Orthorhombic V2Se3Te from first principles

This crystal was modelled from Mo2Se3Te (Pmn21; itself made from MoSe2 by substitution) by replacing Mo by V.

Method
The geometry is from PBE+D3(BJ) (VASP, 500 eV cutoff) under symmetry constraints.

Computing times, on virtual CPUs of a shared server
Method | k-points | One run
PBE+D3(BJ) (VASP) | 10×3×6 | 6.1 min on 8 CPUs
One run is the wall time to compute the 12-atom cell from scratch, at fixed geometry with those k-points, plus any analysis of its bands, orbitals and charges, which differs between methods.

The density of states is a broadened average over interpolated bands, and can be 20% or more from the value at the Fermi level itself. The spins were started parallel, and another order may lie lower.

Properties
Property | PBE+D3(BJ)
Formation energy (eV/atom) | −0.584
Spin moment per atom (μB) | 0.28
Volume per atom (Å³) | 20.41
Density of states within 0.4 eV of E_F (states/eV per atom) | 0.54

It has no band gap in PBE+D3(BJ), and the states at the Fermi level are mainly V d.

Structure
The crystal is orthorhombic (Pmn21). Its primitive cell in fractional coordinates:
a, b, c = 3.33, 12.685, 5.799 Å; α, β, γ = 90°, 90°, 90°
Se 0 0.8761 0.6659
Se 0.5 0.378 0.8325
Se 0 0.1245 0.6687
Se 0.5 0.8755 0.1687
Se 0.5 0.1239 0.1659
Se 0 0.622 0.3325
V 0.5 0.9996 0.8344
V 0 0.4988 0.6649
V 0 0.0004 0.3344
V 0.5 0.5012 0.1649
Te 0.5 0.6459 0.8337
Te 0 0.3541 0.3337